Relaxed structures: C2SiN4

Shear strain was applied to C2SiN4 between [010] and [001]. The strain is the decrease of the right angle between them, in hundredths of a radian. Indices refer to the conventional cell of the ordered crystal (Cc). Only the atoms relaxed in the strained cells.

C2SiN4 (Cc), +0.75% shear strain between [010] and [001], relaxed in PBE (VASP):
14
Lattice="-4.3633 1.6133 -2.4808 4.3755 1.6461 -2.4808 -0.0182 -4.8821 0.0026" pbc="T T T"
N -0.229 0.845 -4.633
C -0.883 -0.43 -4.366
N 1.739 -2.218 -3.755
N 3.917 -3.142 -2.43
C 1.156 -1.975 -2.407
N 0.436 -0.701 -2.432
C 3.209 0.465 -2.408
N 0.223 -3.216 -2.154
Si -1.529 -2.876 -2.143
Si -2.856 -0.435 -2.144
C 0.885 0.396 -1.892
N 2.155 -1.969 -1.335
N -1.752 -1.423 -1.275
N 2.208 0.471 -1.337

C2SiN4 (Cc), +1.5% shear strain between [010] and [001], relaxed in PBE (VASP):
14
Lattice="-4.3572 1.5968 -2.4807 4.3815 1.6626 -2.4808 -0.0365 -4.8821 0.0026" pbc="T T T"
N -0.224 0.841 -4.632
C -0.883 -0.437 -4.363
N 1.731 -2.21 -3.755
N 3.904 -3.134 -2.43
C 1.15 -1.967 -2.407
N 0.432 -0.694 -2.431
C 3.211 0.473 -2.408
N 0.212 -3.212 -2.156
Si -1.542 -2.884 -2.143
Si -2.86 -0.443 -2.144
C 0.888 0.404 -1.895
N 2.147 -1.96 -1.335
N -1.757 -1.431 -1.274
N 2.209 0.478 -1.337

C2SiN4 (Cc), +2.25% shear strain between [010] and [001], relaxed in PBE (VASP):
14
Lattice="-4.3511 1.5804 -2.4807 4.3876 1.679 -2.4808 -0.0547 -4.8821 0.0026" pbc="T T T"
N -0.219 0.836 -4.631
C -0.883 -0.445 -4.36
N 1.723 -2.201 -3.756
N 3.891 -3.126 -2.43
C 1.143 -1.958 -2.407
N 0.428 -0.686 -2.431
C 3.213 0.481 -2.408
N 0.201 -3.208 -2.158
Si -1.555 -2.892 -2.143
Si -2.864 -0.451 -2.143
C 0.89 0.411 -1.897
N 2.14 -1.951 -1.335
N -1.763 -1.439 -1.273
N 2.211 0.486 -1.337
